Relaxed structures: Hf2Ge

In Hf2Ge, every Ge atom was replaced by Ga or Sn. Each began in the structure of Hf2Ge, and the atoms and the lattice relaxed within its symmetry.

Hf2Ge (I4/mcm), relaxed in OFR2 (VASP):
{"group": "I4/mcm", "cell": {"a": 6.547, "c": 5.263}, "sites": [["Ge", "4a", 0, 0, 0.25], ["Hf", "8h", 0.1555, 0.3445, 0.5]]}

Hf2Ge (I4/mcm), relaxed in r2SCAN+rVV10+SOC (our DFT code):
{"group": "I4/mcm", "cell": {"a": 6.571, "c": 5.272}, "sites": [["Ge", "4a", 0, 0, 0.25], ["Hf", "8h", 0.1554, 0.3446, 0.5]]}

Hf2Ga (I4/mcm), relaxed in OFR2 (VASP):
{"group": "I4/mcm", "cell": {"a": 6.628, "c": 5.222}, "sites": [["Ga", "4a", 0, 0, 0.25], ["Hf", "8h", 0.154, 0.346, 0.5]]}

Hf2Ga (I4/mcm), relaxed in r2SCAN+rVV10+SOC (our DFT code):
{"group": "I4/mcm", "cell": {"a": 6.658, "c": 5.234}, "sites": [["Ga", "4a", 0, 0, 0.25], ["Hf", "8h", 0.1538, 0.3462, 0.5]]}

Hf2Sn (I4/mcm), relaxed in r2SCAN (our DFT code):
{"group": "I4/mcm", "cell": {"a": 6.879, "c": 5.599}, "sites": [["Hf", "8h", 0.1496, 0.3504, 0.5], ["Sn", "4a", 0, 0, 0.25]]}

Hf2Sn (I4/mcm), relaxed in LDA (GPAW):
{"group": "I4/mcm", "cell": {"a": 6.742, "c": 5.527}, "sites": [["Hf", "8h", 0.1492, 0.3508, 0], ["Sn", "4a", 0, 0, 0.25]]}

Hf2Sn (I4/mcm), relaxed in r2SCAN+rVV10+SOC (our DFT code):
{"group": "I4/mcm", "cell": {"a": 6.849, "c": 5.575}, "sites": [["Hf", "8h", 0.1497, 0.3503, 0.5], ["Sn", "4a", 0, 0, 0.25]]}

Hf2Sn (I4/mcm), held on the lattice of Hf2Ge, relaxed in r2SCAN (our DFT code):
{"group": "I4/mcm", "cell": {"a": 6.596, "c": 5.294}, "sites": [["Hf", "8h", 0.1485, 0.3515, 0.5], ["Sn", "4a", 0, 0, 0.25]]}

Hf2Sn (I4/mcm), held on the lattice of Hf2Ge, relaxed in PBEsol (our DFT code):
{"group": "I4/mcm", "cell": {"a": 6.545, "c": 5.262}, "sites": [["Hf", "8h", 0.1483, 0.3517, 0.5], ["Sn", "4a", 0, 0, 0.25]]}

Hf2Sn (I4/mcm), held on the lattice of Hf2Ge, relaxed in OFR2 (VASP):
{"group": "I4/mcm", "cell": {"a": 6.547, "c": 5.263}, "sites": [["Hf", "8h", 0.1484, 0.3516, 0.5], ["Sn", "4a", 0, 0, 0.25]]}

Hf2Sn (I4/mcm), held on the lattice of Hf2Ge, relaxed in r2SCAN+rVV10+SOC (our DFT code):
{"group": "I4/mcm", "cell": {"a": 6.571, "c": 5.272}, "sites": [["Hf", "8h", 0.1485, 0.3515, 0.5], ["Sn", "4a", 0, 0, 0.25]]}
